Relaxed structures: CdHgCl4

In CdHgCl4, every Cd atom was replaced by Mg, Ca, Cu or Zn. Each began in the structure of CdHgCl4, and the atoms and the lattice relaxed within its symmetry.

CdHgCl4 (P-4m2), unstable to distortion according to a learned potential, relaxed in PBE+D3(BJ) (VASP):
{"group": "P-4m2", "cell": {"a": 4.393, "c": 8.217}, "sites": [["Cd", "1b", 0.5, 0.5, 0], ["Cl", "2g", 0, 0.5, 0.3419], ["Cl", "2g", 0, 0.5, 0.8495], ["Hg", "1d", 0, 0, 0.5]]}

CuHgCl4 (P-4m2), spin-polarized, unstable to distortion according to a learned potential, relaxed in PBE+D3(BJ) (VASP):
{"group": "P-4m2", "cell": {"a": 4.031, "c": 9.44}, "sites": [["Cl", "2g", 0, 0.5, 0.338], ["Cl", "2g", 0, 0.5, 0.8937], ["Cu", "1b", 0.5, 0.5, 0], ["Hg", "1d", 0, 0, 0.5]]}

ZnHgCl4 (P-4m2), held on the lattice of CdHgCl4, relaxed in PBE+D3(BJ) (VASP):
{"group": "P-4m2", "cell": {"a": 4.395, "c": 8.206}, "sites": [["Cl", "2g", 0, 0.5, 0.3406], ["Cl", "2g", 0, 0.5, 0.8821], ["Hg", "1d", 0, 0, 0.5], ["Zn", "1b", 0.5, 0.5, 0]]}
